Computed properties of Si3CO8 (P1)

This crystal was built from SiO2 (P1) by replacing 25% of the Si by Ge in an ordered pattern, then replacing Ge by C.

Method
We optimised the atoms and lattice with plane-wave r2SCAN in our DFT code. We then ran the hybrid PBE0@PBE (GPAW) on the result. For comparison we relaxed it with PBEsol (our DFT code).

Computing times, on virtual CPUs of a shared Intel Xeon (Granite Rapids) server
Method | k-points | One run
r2SCAN (our DFT code) | 6×5×5 | 3.3 min on 2 CPUs
r2SCAN (VASP) | 6×5×5 | not given
PBEsol (our DFT code) | 6×5×5 | 2.3 min on 1 CPU
mBJ (VASP) | 6×5×5 | not given
PBE0@PBE (GPAW) | 3×3×3 | not given
One run is the wall time to compute the 12-atom cell from scratch, at fixed geometry with those k-points, plus any analysis of its bands, orbitals and charges, which differs between methods.

The formation energy's elemental references include diamond-cubic C.

Properties
Band gap (eV): r2SCAN gives 6.61, PBE0@PBE gives 8.56, PBEsol gives 5.80
Formation energy (eV/atom): r2SCAN gives −2.446, PBEsol gives −2.347
Volume per atom (Å³): r2SCAN gives 13.97, PBEsol gives 14.11
Harmonic-mean electron mass (m_e): r2SCAN gives 0.577, PBEsol gives 0.586

In r2SCAN the gap is indirect; the valence edge is mainly O p; the conduction edge is mainly Si s and O s. Local-orbital PBEsol in the program SIESTA disagrees on the harmonic-mean electron mass, giving 0.897 m_e.

Stability
At 0 K, the machine-learned potential MACE-MPA-0 finds no imaginary vibration in a supercell of 48 atoms.

Structure
data_Si3CO8
_symmetry_space_group_name_H-M 'P1'
_symmetry_Int_Tables_number 1
_cell_length_a 4.547
_cell_length_b 6.338
_cell_length_c 6.714
_cell_angle_alpha 109.91
_cell_angle_beta 104.27
_cell_angle_gamma 101.42
loop_
_atom_site_label
_atom_site_fract_x
_atom_site_fract_y
_atom_site_fract_z
O1 0.0488 0.3513 0.352
O2 0.4922 0.6099 0.9487
O3 0.9048 0.986 0.9662
O4 0.3301 0.7872 0.6566
O5 0.4056 0.3283 0.0808
O6 0.8376 0.4029 0.9799
O7 0.7662 0.569 0.6357
O8 0.8094 0.6779 0.2946
C1 0.6357 0.5066 0.0759
Si1 0.631 0.7404 0.8036
Si2 0.0498 0.267 0.0951
Si3 0.9881 0.596 0.4878